Relaxed structures: SrCa5Te6

In SrCa5Te6, every Te atom was replaced by O, S or Se. Each began in the structure of SrCa5Te6, and the atoms and the lattice relaxed within its symmetry.

SrCa5Te6 (C2/m), relaxed in optB86b-vdW (VASP):
{"group": "C2/m", "cell": {"a": 7.819, "b": 13.543, "c": 7.819, "beta": 109.49}, "sites": [["Ca", "2d", 0, 0.5, 0.5], ["Ca", "4g", 0, 0.3326, 0], ["Ca", "4h", 0, 0.1646, 0.5], ["Sr", "2a", 0, 0, 0], ["Te", "4i", 0.2435, 0.5, 0.2539], ["Te", "8j", 0.2445, 0.3296, 0.7453]]}

SrCa5Te6 (C2/m), relaxed in HSE12+SOC (our DFT code):
{"group": "C2/m", "cell": {"a": 7.88, "b": 13.647, "c": 7.878, "beta": 109.49}, "sites": [["Ca", "2d", 0, 0.5, 0.5], ["Ca", "4g", 0, 0.3328, 0], ["Ca", "4h", 0, 0.1652, 0.5], ["Sr", "2a", 0, 0, 0], ["Te", "4i", 0.2442, 0.5, 0.2541], ["Te", "8j", 0.2449, 0.3298, 0.7459]]}

SrCa5O6 (C2/m), relaxed in r2SCAN (our DFT code):
{"group": "C2/m", "cell": {"a": 5.954, "b": 10.314, "c": 5.949, "beta": 109.48}, "sites": [["Ca", "2d", 0, 0.5, 0.5], ["Ca", "4g", 0, 0.3334, 0], ["Ca", "4h", 0, 0.1683, 0.5], ["O", "4i", 0.2418, 0.5, 0.2565], ["O", "8j", 0.2433, 0.3281, 0.7462], ["Sr", "2a", 0, 0, 0]]}

SrCa5O6 (C2/m), relaxed in PBEsol (our DFT code):
{"group": "C2/m", "cell": {"a": 5.918, "b": 10.252, "c": 5.913, "beta": 109.48}, "sites": [["Ca", "2d", 0, 0.5, 0.5], ["Ca", "4g", 0, 0.3334, 0], ["Ca", "4h", 0, 0.1683, 0.5], ["O", "4i", 0.2419, 0.5, 0.2563], ["O", "8j", 0.2434, 0.3282, 0.7462], ["Sr", "2a", 0, 0, 0]]}

SrCa5O6 (C2/m), relaxed in HSE12+SOC (our DFT code):
{"group": "C2/m", "cell": {"a": 5.945, "b": 10.3, "c": 5.94, "beta": 109.48}, "sites": [["Ca", "2d", 0, 0.5, 0.5], ["Ca", "4g", 0, 0.3334, 0], ["Ca", "4h", 0, 0.1684, 0.5], ["O", "4i", 0.2421, 0.5, 0.2564], ["O", "8j", 0.2436, 0.3283, 0.7464], ["Sr", "2a", 0, 0, 0]]}

SrCa5S6 (C2/m), relaxed in PBEsol (our DFT code):
{"group": "C2/m", "cell": {"a": 6.973, "b": 12.077, "c": 6.971, "beta": 109.49}, "sites": [["Ca", "2d", 0, 0.5, 0.5], ["Ca", "4g", 0, 0.3331, 0], ["Ca", "4h", 0, 0.1661, 0.5], ["S", "4i", 0.2439, 0.5, 0.2551], ["S", "8j", 0.2445, 0.3294, 0.7458], ["Sr", "2a", 0, 0, 0]]}

SrCa5S6 (C2/m), relaxed in HSE12+SOC (our DFT code):
{"group": "C2/m", "cell": {"a": 7.048, "b": 12.208, "c": 7.046, "beta": 109.49}, "sites": [["Ca", "2d", 0, 0.5, 0.5], ["Ca", "4g", 0, 0.3331, 0], ["Ca", "4h", 0, 0.1664, 0.5], ["S", "4i", 0.2442, 0.5, 0.2552], ["S", "8j", 0.2448, 0.3295, 0.7463], ["Sr", "2a", 0, 0, 0]]}

SrCa5Se6 (C2/m), relaxed in r2SCAN (our DFT code):
{"group": "C2/m", "cell": {"a": 7.342, "b": 12.717, "c": 7.341, "beta": 109.49}, "sites": [["Ca", "2d", 0, 0.5, 0.5], ["Ca", "4g", 0, 0.333, 0], ["Ca", "4h", 0, 0.166, 0.5], ["Se", "4i", 0.2441, 0.5, 0.255], ["Se", "8j", 0.2447, 0.3295, 0.746], ["Sr", "2a", 0, 0, 0]]}

SrCa5Se6 (C2/m), relaxed in optB86b-vdW (VASP):
{"group": "C2/m", "cell": {"a": 7.3, "b": 12.643, "c": 7.298, "beta": 109.49}, "sites": [["Ca", "2d", 0, 0.5, 0.5], ["Ca", "4g", 0, 0.3329, 0], ["Ca", "4h", 0, 0.1655, 0.5], ["Se", "4i", 0.2437, 0.5, 0.2549], ["Se", "8j", 0.2444, 0.3294, 0.7456], ["Sr", "2a", 0, 0, 0]]}

SrCa5Se6 (C2/m), relaxed in HSE12+SOC (our DFT code):
{"group": "C2/m", "cell": {"a": 7.346, "b": 12.722, "c": 7.344, "beta": 109.49}, "sites": [["Ca", "2d", 0, 0.5, 0.5], ["Ca", "4g", 0, 0.333, 0], ["Ca", "4h", 0, 0.166, 0.5], ["Se", "4i", 0.2444, 0.5, 0.2548], ["Se", "8j", 0.2449, 0.3297, 0.7462], ["Sr", "2a", 0, 0, 0]]}
